Relaxed structures: CaMg2N2

In CaMg2N2, one N atom in 18 was replaced by P, Ge or As. All runs used one cell of 45 atoms, in which the atoms and the lattice relaxed.

P substituting for N in CaMg2N2 (P-3m1), 1 in 18, relaxed in r2SCAN (VASP):
{"group": "R3m", "cell": {"a": 10.713, "c": 18.389}, "sites": [["Ca", "9b", 0.2158, 0.4315, 0.1155], ["Ca", "9b", 0.2196, 0.1098, 0.7784], ["Ca", "9b", 0.2207, 0.4414, 0.7756], ["Mg", "3a", 0, 0, 0.2276], ["Mg", "3a", 0, 0, 0.5603], ["Mg", "3a", 0, 0, 0.8989], ["Mg", "9b", 0.0873, 0.5437, 0.9886], ["Mg", "9b", 0.1099, 0.2198, 0.6563], ["Mg", "9b", 0.1109, 0.2218, 0.9915], ["Mg", "18c", 0.0051, 0.338, 0.5644], ["N", "3a", 0, 0, 0.0219], ["N", "3a", 0, 0, 0.6887], ["N", "9b", 0.1077, 0.5538, 0.8669], ["N", "9b", 0.1083, 0.5541, 0.202], ["N", "9b", 0.11, 0.22, 0.8673], ["N", "18c", 0.0057, 0.3338, 0.6878], ["P", "3a", 0, 0, 0.363]]}

P substituting for N in CaMg2N2 (P-3m1), 1 in 18, relaxed in PBEsol (VASP):
{"group": "R3m", "cell": {"a": 10.703, "c": 18.336}, "sites": [["Ca", "9b", 0.2155, 0.431, 0.1152], ["Ca", "9b", 0.2192, 0.1096, 0.7785], ["Ca", "9b", 0.2207, 0.4413, 0.7755], ["Mg", "3a", 0, 0, 0.2273], ["Mg", "3a", 0, 0, 0.5589], ["Mg", "3a", 0, 0, 0.8984], ["Mg", "9b", 0.087, 0.5435, 0.9892], ["Mg", "9b", 0.1097, 0.2194, 0.6568], ["Mg", "9b", 0.1109, 0.2217, 0.9921], ["Mg", "18c", 0.0051, 0.3381, 0.5637], ["N", "3a", 0, 0, 0.0229], ["N", "3a", 0, 0, 0.6902], ["N", "9b", 0.1076, 0.5538, 0.8661], ["N", "9b", 0.1082, 0.5541, 0.2011], ["N", "9b", 0.1099, 0.2198, 0.8662], ["N", "18c", 0.0059, 0.3339, 0.689], ["P", "3a", 0, 0, 0.3641]]}

Ge substituting for N in CaMg2N2 (P-3m1), 1 in 18, spin-polarized, relaxed in r2SCAN (VASP):
{"group": "R3m", "cell": {"a": 10.745, "c": 18.461}, "sites": [["Ca", "9b", 0.2137, 0.4275, 0.1163], ["Ca", "9b", 0.2196, 0.1098, 0.7786], ["Ca", "9b", 0.2201, 0.4403, 0.7748], ["Ge", "3a", 0, 0, 0.3658], ["Mg", "3a", 0, 0, 0.227], ["Mg", "3a", 0, 0, 0.557], ["Mg", "3a", 0, 0, 0.8989], ["Mg", "9b", 0.0831, 0.5415, 0.9882], ["Mg", "9b", 0.1089, 0.2179, 0.6559], ["Mg", "9b", 0.1107, 0.2215, 0.9915], ["Mg", "18c", 0.0064, 0.3393, 0.5647], ["N", "3a", 0, 0, 0.0219], ["N", "3a", 0, 0, 0.6897], ["N", "9b", 0.1068, 0.5534, 0.8668], ["N", "9b", 0.1071, 0.5535, 0.2028], ["N", "9b", 0.1098, 0.2196, 0.8674], ["N", "18c", 0.0074, 0.3339, 0.6875]]}

Ge substituting for N in CaMg2N2 (P-3m1), 1 in 18, spin-polarized, relaxed in PBEsol (VASP):
{"group": "R3m", "cell": {"a": 10.735, "c": 18.406}, "sites": [["Ca", "9b", 0.2129, 0.4259, 0.1158], ["Ca", "9b", 0.219, 0.1095, 0.7789], ["Ca", "9b", 0.22, 0.4401, 0.7746], ["Ge", "3a", 0, 0, 0.3673], ["Mg", "3a", 0, 0, 0.2268], ["Mg", "3a", 0, 0, 0.5542], ["Mg", "3a", 0, 0, 0.8984], ["Mg", "9b", 0.0829, 0.5414, 0.9889], ["Mg", "9b", 0.1084, 0.2169, 0.6562], ["Mg", "9b", 0.1106, 0.2213, 0.9919], ["Mg", "18c", 0.0062, 0.3393, 0.5641], ["N", "3a", 0, 0, 0.0228], ["N", "3a", 0, 0, 0.6923], ["N", "9b", 0.1067, 0.5534, 0.866], ["N", "9b", 0.107, 0.5535, 0.202], ["N", "9b", 0.1097, 0.2195, 0.8665], ["N", "18c", 0.0077, 0.3341, 0.6886]]}

As substituting for N in CaMg2N2 (P-3m1), 1 in 18, relaxed in r2SCAN (VASP):
{"group": "R3m", "cell": {"a": 10.735, "c": 18.436}, "sites": [["As", "3a", 0, 0, 0.364], ["Ca", "9b", 0.2146, 0.4291, 0.1163], ["Ca", "9b", 0.2193, 0.1097, 0.7785], ["Ca", "9b", 0.2203, 0.4407, 0.7751], ["Mg", "3a", 0, 0, 0.2266], ["Mg", "3a", 0, 0, 0.5594], ["Mg", "3a", 0, 0, 0.8991], ["Mg", "9b", 0.0839, 0.5419, 0.9881], ["Mg", "9b", 0.1097, 0.2194, 0.6561], ["Mg", "9b", 0.1109, 0.2217, 0.9916], ["Mg", "18c", 0.006, 0.3389, 0.5645], ["N", "3a", 0, 0, 0.0219], ["N", "3a", 0, 0, 0.6889], ["N", "9b", 0.1073, 0.5536, 0.867], ["N", "9b", 0.1078, 0.5539, 0.2024], ["N", "9b", 0.1098, 0.2196, 0.8674], ["N", "18c", 0.0065, 0.3338, 0.6877]]}

As substituting for N in CaMg2N2 (P-3m1), 1 in 18, relaxed in PBEsol (VASP):
{"group": "R3m", "cell": {"a": 10.725, "c": 18.385}, "sites": [["As", "3a", 0, 0, 0.3652], ["Ca", "9b", 0.2141, 0.4282, 0.116], ["Ca", "9b", 0.2188, 0.1094, 0.7787], ["Ca", "9b", 0.2202, 0.4405, 0.7749], ["Mg", "3a", 0, 0, 0.2264], ["Mg", "3a", 0, 0, 0.5576], ["Mg", "3a", 0, 0, 0.8986], ["Mg", "9b", 0.0834, 0.5417, 0.9887], ["Mg", "9b", 0.1094, 0.2188, 0.6565], ["Mg", "9b", 0.1108, 0.2216, 0.9922], ["Mg", "18c", 0.006, 0.339, 0.5638], ["N", "3a", 0, 0, 0.0229], ["N", "3a", 0, 0, 0.6907], ["N", "9b", 0.1072, 0.5536, 0.8662], ["N", "9b", 0.1077, 0.5538, 0.2015], ["N", "9b", 0.1097, 0.2194, 0.8662], ["N", "18c", 0.0068, 0.334, 0.6888]]}
